Relaxed structures: FeCoAs2

Films of FeCoAs2 with (100) faces were cut to different thicknesses. Each has the bulk's composition, and bare surfaces. Indices refer to the conventional cell of the ordered crystal (Pmn21). The in-plane lattice was held at the bulk's, and all atoms relaxed.

The (100) surface of FeCoAs2 (Pmn21), 5.1 Å film, relaxed in PBEsol (GPAW) (doubtful):
12
Lattice="5.2069 0 0 0 5.8144 0 0 0 16.3989" pbc="T T F"
As 2.886 5.462 6.42
As 0.29 3.277 6.458
Fe 1.245 1.175 6.818
Co 3.866 1.722 6.79
As 4.87 0.322 8.199
As 2.302 2.58 8.199
Fe 4.01 4.04 8.199
Co 1.399 4.672 8.199
Fe 1.245 1.175 9.581
Co 3.866 1.722 9.608
As 0.29 3.277 9.941
As 2.886 5.462 9.979

The (100) surface of FeCoAs2 (Pmn21), 6.8 Å film, relaxed in PBEsol (GPAW) (doubtful):
16
Lattice="5.2069 0 0 0 5.8144 0 0 0 18.0984" pbc="T T F"
As 2.926 5.461 6.403
As 0.318 3.246 6.45
Co 3.878 1.714 6.738
Fe 1.271 1.172 6.798
Co 1.351 4.635 8.079
Fe 3.961 4.111 8.154
As 4.91 0.452 8.277
As 2.377 2.466 8.254
As 0.297 3.359 9.821
As 2.83 5.373 9.844
Fe 1.246 1.204 9.944
Co 3.856 1.728 10.019
Fe 3.936 4.079 11.3
Co 1.329 4.621 11.36
As 4.889 0.339 11.648
As 2.281 2.554 11.695

The (100) surface of FeCoAs2 (Pmn21), 8.5 Å film, relaxed in PBEsol (GPAW) (doubtful):
20
Lattice="5.2069 0 0 0 5.8144 0 0 0 19.7978" pbc="T T F"
As 2.91 5.469 6.431
As 0.313 3.248 6.452
Fe 1.252 1.163 6.792
Co 3.865 1.727 6.775
Fe 3.951 4.095 8.123
As 2.321 2.491 8.237
Co 1.346 4.64 8.15
As 4.898 0.421 8.254
Fe 1.292 1.173 9.899
Co 3.892 1.749 9.899
As 0.244 3.43 9.899
As 2.841 5.285 9.899
As 4.898 0.421 11.544
As 2.321 2.491 11.56
Co 1.346 4.64 11.647
Fe 3.951 4.095 11.674
Fe 1.252 1.163 13.006
Co 3.865 1.727 13.023
As 0.313 3.248 13.346
As 2.91 5.469 13.367

The (100) surface of FeCoAs2 (Pmn21), 10.2 Å film, relaxed in PBEsol (GPAW) (doubtful):
24
Lattice="5.2069 0 0 0 5.8144 0 0 0 21.4973" pbc="T T F"
As 0.334 3.251 6.44
As 2.907 5.478 6.429
Fe 1.262 1.172 6.814
Co 3.882 1.728 6.768
Fe 3.967 4.092 8.087
As 2.348 2.501 8.239
Co 1.36 4.644 8.159
As 4.899 0.421 8.258
Fe 1.301 1.17 9.854
Co 3.901 1.732 9.945
As 0.239 3.412 9.87
As 2.879 5.287 9.889
As 4.968 0.504 11.627
As 2.328 2.38 11.608
Fe 3.905 4.077 11.643
Co 1.306 4.639 11.552
As 0.308 3.328 13.239
Co 3.847 1.737 13.338
As 2.859 5.408 13.258
Fe 1.24 1.185 13.41
Fe 3.945 4.08 14.683
Co 1.324 4.635 14.729
As 4.873 0.344 15.057
As 2.3 2.571 15.069
